Relaxed structures: HgSe

In HgSe, one Se atom in 16 was replaced by Cl, As or Bi. All runs used one cell of 32 atoms, in which the atoms and the lattice relaxed.

Cl substituting for Se in HgSe (F-43m), 1 in 16, relaxed in r2SCAN:
{"group": "I-43m", "cell": {"a": 12.422}, "sites": [["Cl", "2a", 0, 0, 0], ["Hg", "8c", 0.1368, 0.1368, 0.8632], ["Hg", "24g", 0.121, 0.3743, 0.6257], ["Se", "6b", 0, 0, 0.5], ["Se", "24g", 0.0035, 0.2494, 0.2494]]}

Cl substituting for Se in HgSe (F-43m), 1 in 16, relaxed in PBEsol:
{"group": "I-43m", "cell": {"a": 12.318}, "sites": [["Cl", "2a", 0, 0, 0], ["Hg", "8c", 0.1358, 0.1358, 0.8642], ["Hg", "24g", 0.1215, 0.3743, 0.6257], ["Se", "6b", 0, 0, 0.5], ["Se", "24g", 0.0034, 0.2496, 0.2496]]}

As substituting for Se in HgSe (F-43m), 1 in 16, relaxed in r2SCAN:
{"group": "I-43m", "cell": {"a": 12.347}, "sites": [["As", "2a", 0, 0, 0], ["Hg", "8c", 0.1193, 0.1193, 0.8807], ["Hg", "24g", 0.1242, 0.1242, 0.3723], ["Se", "6b", 0, 0, 0.5], ["Se", "24g", 0.0022, 0.2505, 0.7495]]}

As substituting for Se in HgSe (F-43m), 1 in 16, relaxed in PBEsol:
{"group": "I-43m", "cell": {"a": 12.246}, "sites": [["As", "2a", 0, 0, 0], ["Hg", "8c", 0.1199, 0.1199, 0.8801], ["Hg", "24g", 0.1245, 0.1245, 0.3729], ["Se", "6b", 0, 0, 0.5], ["Se", "24g", 0.002, 0.2503, 0.7497]]}

Bi substituting for Se in HgSe (F-43m), 1 in 16, relaxed in r2SCAN:
{"group": "I-43m", "cell": {"a": 12.431}, "sites": [["Bi", "2a", 0, 0, 0], ["Hg", "8c", 0.1297, 0.1297, 0.8703], ["Hg", "24g", 0.123, 0.123, 0.3724], ["Se", "6b", 0, 0, 0.5], ["Se", "24g", 0.0005, 0.2531, 0.7469]]}

Bi substituting for Se in HgSe (F-43m), 1 in 16, relaxed in PBEsol:
{"group": "I-43m", "cell": {"a": 12.327}, "sites": [["Bi", "2a", 0, 0, 0], ["Hg", "8c", 0.1302, 0.1302, 0.8698], ["Hg", "24g", 0.1233, 0.1233, 0.373], ["Se", "6b", 0, 0, 0.5], ["Se", "24g", 0.0003, 0.2529, 0.7471]]}

Bi substituting for Se in HgSe (F-43m), 1 in 16, relaxed in r2SCAN+rVV10:
{"group": "I-43m", "cell": {"a": 12.35}, "sites": [["Bi", "2a", 0, 0, 0], ["Hg", "8c", 0.1299, 0.1299, 0.8701], ["Hg", "24g", 0.1226, 0.1226, 0.3717], ["Se", "6b", 0, 0, 0.5], ["Se", "24g", 0.001, 0.2534, 0.7466]]}
